Relaxed structures: Au3Ag7

In Au3Ag7, every Ag atom was replaced by Li, Cu or Pd. Each began in the structure of Au3Ag7, and the atoms and the lattice relaxed within its symmetry.

Au3Ag7 (C2/m), relaxed in r2SCAN+D3(BJ)-ATM:
{"group": "C2/m", "cell": {"a": 14.766, "b": 4.063, "c": 5.824, "beta": 101.43}, "sites": [["Ag", "2a", 0, 0, 0], ["Ag", "4i", 0.0999, 0.5, 0.2999], ["Ag", "4i", 0.1, 0.5, 0.7997], ["Ag", "4i", 0.2, 0, 0.5998], ["Au", "2c", 0, 0, 0.5], ["Au", "4i", 0.1995, 0, 0.101]]}

Au3Ag7 (C2/m), relaxed in HSE06:
{"group": "C2/m", "cell": {"a": 14.884, "b": 4.107, "c": 5.874, "beta": 101.1}, "sites": [["Ag", "2a", 0, 0, 0], ["Ag", "4i", 0.1, 0.5, 0.2997], ["Ag", "4i", 0.1002, 0.5, 0.7995], ["Ag", "4i", 0.2001, 0, 0.6002], ["Au", "2c", 0, 0, 0.5], ["Au", "4i", 0.1998, 0, 0.1]]}

Au3Ag7 (C2/m), relaxed in HISS:
{"group": "C2/m", "cell": {"a": 14.876, "b": 4.109, "c": 5.871, "beta": 101.04}, "sites": [["Ag", "2a", 0, 0, 0], ["Ag", "4i", 0.1, 0.5, 0.2997], ["Ag", "4i", 0.1002, 0.5, 0.7994], ["Ag", "4i", 0.2001, 0, 0.6002], ["Au", "2c", 0, 0, 0.5], ["Au", "4i", 0.1999, 0, 0.0998]]}

Au3Li7 (C2/m), relaxed in PBEsol:
{"group": "C2/m", "cell": {"a": 14.143, "b": 4.096, "c": 5.436, "beta": 108.94}, "sites": [["Au", "2c", 0, 0, 0.5], ["Au", "4i", 0.1987, 0, 0.117], ["Li", "2a", 0, 0, 0], ["Li", "4i", 0.1049, 0.5, 0.8141], ["Li", "4i", 0.1057, 0.5, 0.3241], ["Li", "4i", 0.2001, 0, 0.6213]]}

Au3Li7 (C2/m), relaxed in HSE06:
{"group": "C2/m", "cell": {"a": 14.299, "b": 4.148, "c": 5.518, "beta": 109.02}, "sites": [["Au", "2c", 0, 0, 0.5], ["Au", "4i", 0.1981, 0, 0.1211], ["Li", "2a", 0, 0, 0], ["Li", "4i", 0.1053, 0.5, 0.3264], ["Li", "4i", 0.106, 0.5, 0.8173], ["Li", "4i", 0.2004, 0, 0.6248]]}

Au3Li7 (C2/m), relaxed in HISS:
{"group": "C2/m", "cell": {"a": 14.358, "b": 4.166, "c": 5.544, "beta": 108.92}, "sites": [["Au", "2c", 0, 0, 0.5], ["Au", "4i", 0.1984, 0, 0.1199], ["Li", "2a", 0, 0, 0], ["Li", "4i", 0.1053, 0.5, 0.3261], ["Li", "4i", 0.1061, 0.5, 0.8172], ["Li", "4i", 0.2005, 0, 0.6247]]}

Au3Cu7 (C2/m), relaxed in HSE06:
{"group": "C2/m", "cell": {"a": 13.734, "b": 3.805, "c": 5.377, "beta": 101.97}, "sites": [["Au", "2c", 0, 0, 0.5], ["Au", "4i", 0.1954, 0, 0.1082], ["Cu", "2a", 0, 0, 0], ["Cu", "4i", 0.0977, 0.5, 0.8015], ["Cu", "4i", 0.0996, 0.5, 0.3061], ["Cu", "4i", 0.2001, 0, 0.6011]]}

Au3Cu7 (C2/m), relaxed in HISS:
{"group": "C2/m", "cell": {"a": 13.709, "b": 3.806, "c": 5.368, "beta": 101.79}, "sites": [["Au", "2c", 0, 0, 0.5], ["Au", "4i", 0.1954, 0, 0.1077], ["Cu", "2a", 0, 0, 0], ["Cu", "4i", 0.0977, 0.5, 0.8012], ["Cu", "4i", 0.0997, 0.5, 0.3064], ["Cu", "4i", 0.2001, 0, 0.6013]]}

Au3Pd7 (C2/m), relaxed in PBEsol:
{"group": "C2/m", "cell": {"a": 14.236, "b": 3.932, "c": 5.559, "beta": 101.31}, "sites": [["Au", "2c", 0, 0, 0.5], ["Au", "4i", 0.1991, 0, 0.1016], ["Pd", "2a", 0, 0, 0], ["Pd", "4i", 0.0992, 0.5, 0.7987], ["Pd", "4i", 0.0994, 0.5, 0.299], ["Pd", "4i", 0.1997, 0, 0.5976]]}

Au3Pd7 (C2/m), relaxed in r2SCAN+D3(BJ)-ATM:
{"group": "C2/m", "cell": {"a": 14.33, "b": 3.951, "c": 5.592, "beta": 101.14}, "sites": [["Au", "2c", 0, 0, 0.5], ["Au", "4i", 0.1991, 0, 0.1015], ["Pd", "2a", 0, 0, 0], ["Pd", "4i", 0.0993, 0.5, 0.2981], ["Pd", "4i", 0.0994, 0.5, 0.7979], ["Pd", "4i", 0.1996, 0, 0.597]]}

Au3Pd7 (C2/m), relaxed in HSE06:
{"group": "C2/m", "cell": {"a": 14.557, "b": 3.874, "c": 5.681, "beta": 101.41}, "sites": [["Au", "2c", 0, 0, 0.5], ["Au", "4i", 0.1991, 0, 0.1001], ["Pd", "2a", 0, 0, 0], ["Pd", "4i", 0.0983, 0.5, 0.2936], ["Pd", "4i", 0.1009, 0.5, 0.7951], ["Pd", "4i", 0.1989, 0, 0.5932]]}

Au3Pd7 (C2/m), relaxed in HISS:
{"group": "C2/m", "cell": {"a": 14.592, "b": 3.858, "c": 5.692, "beta": 101.58}, "sites": [["Au", "2c", 0, 0, 0.5], ["Au", "4i", 0.199, 0, 0.0991], ["Pd", "2a", 0, 0, 0], ["Pd", "4i", 0.0978, 0.5, 0.2911], ["Pd", "4i", 0.1016, 0.5, 0.7931], ["Pd", "4i", 0.199, 0, 0.5917]]}

Au3Li7 (C2/m), held on the lattice of Au3Ag7, relaxed in r2SCAN:
{"group": "C2/m", "cell": {"a": 14.834, "b": 4.078, "c": 5.849, "beta": 101.5}, "sites": [["Au", "2c", 0, 0, 0.5], ["Au", "4i", 0.1993, 0, 0.1265], ["Li", "2a", 0, 0, 0], ["Li", "4i", 0.0975, 0.5, 0.3223], ["Li", "4i", 0.1121, 0.5, 0.8273], ["Li", "4i", 0.2032, 0, 0.627]]}

Au3Li7 (C2/m), held on the lattice of Au3Ag7, relaxed in PBEsol:
{"group": "C2/m", "cell": {"a": 14.665, "b": 4.032, "c": 5.77, "beta": 101.34}, "sites": [["Au", "2c", 0, 0, 0.5], ["Au", "4i", 0.1996, 0, 0.1185], ["Li", "2a", 0, 0, 0], ["Li", "4i", 0.0996, 0.5, 0.3172], ["Li", "4i", 0.1093, 0.5, 0.819], ["Li", "4i", 0.2022, 0, 0.6243]]}

Au3Li7 (C2/m), held on the lattice of Au3Ag7, relaxed in HSE06:
{"group": "C2/m", "cell": {"a": 14.885, "b": 4.107, "c": 5.873, "beta": 101.07}, "sites": [["Au", "2c", 0, 0, 0.5], ["Au", "4i", 0.1985, 0, 0.126], ["Li", "2a", 0, 0, 0], ["Li", "4i", 0.0975, 0.5, 0.3226], ["Li", "4i", 0.1124, 0.5, 0.828], ["Li", "4i", 0.2034, 0, 0.6284]]}

Au3Li7 (C2/m), held on the lattice of Au3Ag7, relaxed in HISS:
{"group": "C2/m", "cell": {"a": 14.878, "b": 4.109, "c": 5.871, "beta": 101.03}, "sites": [["Au", "2c", 0, 0, 0.5], ["Au", "4i", 0.1991, 0, 0.124], ["Li", "2a", 0, 0, 0], ["Li", "4i", 0.0981, 0.5, 0.3214], ["Li", "4i", 0.1115, 0.5, 0.8258], ["Li", "4i", 0.2031, 0, 0.6279]]}
